Relaxed structures: WNi2Cu

In WNi2Cu, every Cu atom was replaced by Al, Ag or Au. Each began in the structure of WNi2Cu, and the atoms and the lattice relaxed within its symmetry.

WNi2Cu (P4/mmm), relaxed in r2SCAN+rVV10 (our DFT code):
{"group": "P4/mmm", "cell": {"a": 2.647, "c": 6.787}, "sites": [["Cu", "1b", 0, 0, 0.5], ["Ni", "2h", 0.5, 0.5, 0.2636], ["W", "1a", 0, 0, 0]]}

WNi2Al (P4/mmm), relaxed in PBEsol (our DFT code):
{"group": "P4/mmm", "cell": {"a": 2.702, "c": 6.726}, "sites": [["Al", "1b", 0, 0, 0.5], ["Ni", "2h", 0.5, 0.5, 0.269], ["W", "1a", 0, 0, 0]]}

WNi2Al (P4/mmm), relaxed in LDA (Quantum ESPRESSO):
{"group": "P4/mmm", "cell": {"a": 2.681, "c": 6.654}, "sites": [["Al", "1b", 0, 0, 0.5], ["Ni", "2h", 0.5, 0.5, 0.2704], ["W", "1a", 0, 0, 0]]}

WNi2Al (P4/mmm), relaxed in r2SCAN+rVV10 (our DFT code):
{"group": "P4/mmm", "cell": {"a": 2.702, "c": 6.71}, "sites": [["Al", "1b", 0, 0, 0.5], ["Ni", "2h", 0.5, 0.5, 0.2709], ["W", "1a", 0, 0, 0]]}

WNi2Ag (P4/mmm), relaxed in PBEsol (our DFT code):
{"group": "P4/mmm", "cell": {"a": 2.688, "c": 7.311}, "sites": [["Ag", "1b", 0, 0, 0.5], ["Ni", "2h", 0.5, 0.5, 0.2385], ["W", "1a", 0, 0, 0]]}

WNi2Ag (P4/mmm), relaxed in LDA (Quantum ESPRESSO):
{"group": "P4/mmm", "cell": {"a": 2.669, "c": 7.209}, "sites": [["Ag", "1b", 0, 0, 0.5], ["Ni", "2h", 0.5, 0.5, 0.2397], ["W", "1a", 0, 0, 0]]}

WNi2Ag (P4/mmm), relaxed in r2SCAN+rVV10 (our DFT code):
{"group": "P4/mmm", "cell": {"a": 2.688, "c": 7.335}, "sites": [["Ag", "1b", 0, 0, 0.5], ["Ni", "2h", 0.5, 0.5, 0.2383], ["W", "1a", 0, 0, 0]]}

WNi2Au (P4/mmm), relaxed in PBEsol (our DFT code):
{"group": "P4/mmm", "cell": {"a": 2.701, "c": 7.306}, "sites": [["Au", "1b", 0, 0, 0.5], ["Ni", "2h", 0.5, 0.5, 0.2383], ["W", "1a", 0, 0, 0]]}

WNi2Au (P4/mmm), relaxed in LDA (Quantum ESPRESSO):
{"group": "P4/mmm", "cell": {"a": 2.682, "c": 7.222}, "sites": [["Au", "1b", 0, 0, 0.5], ["Ni", "2h", 0.5, 0.5, 0.2391], ["W", "1a", 0, 0, 0]]}

WNi2Au (P4/mmm), relaxed in r2SCAN+rVV10 (our DFT code):
{"group": "P4/mmm", "cell": {"a": 2.703, "c": 7.315}, "sites": [["Au", "1b", 0, 0, 0.5], ["Ni", "2h", 0.5, 0.5, 0.2384], ["W", "1a", 0, 0, 0]]}

WNi2Au (P4/mmm), held on the lattice of WNi2Cu, relaxed in r2SCAN (our DFT code):
{"group": "P4/mmm", "cell": {"a": 2.654, "c": 6.822}, "sites": [["Au", "1b", 0, 0, 0.5], ["Ni", "2h", 0.5, 0.5, 0.2434], ["W", "1a", 0, 0, 0]]}

WNi2Au (P4/mmm), held on the lattice of WNi2Cu, relaxed in PBEsol (our DFT code):
{"group": "P4/mmm", "cell": {"a": 2.646, "c": 6.806}, "sites": [["Au", "1b", 0, 0, 0.5], ["Ni", "2h", 0.5, 0.5, 0.2435], ["W", "1a", 0, 0, 0]]}

WNi2Au (P4/mmm), held on the lattice of WNi2Cu, relaxed in LDA (Quantum ESPRESSO):
{"group": "P4/mmm", "cell": {"a": 2.631, "c": 6.692}, "sites": [["Au", "1b", 0, 0, 0.5], ["Ni", "2h", 0.5, 0.5, 0.2442], ["W", "1a", 0, 0, 0]]}

WNi2Au (P4/mmm), held on the lattice of WNi2Cu, relaxed in r2SCAN+rVV10 (our DFT code):
{"group": "P4/mmm", "cell": {"a": 2.648, "c": 6.786}, "sites": [["Au", "1b", 0, 0, 0.5], ["Ni", "2h", 0.5, 0.5, 0.2438], ["W", "1a", 0, 0, 0]]}
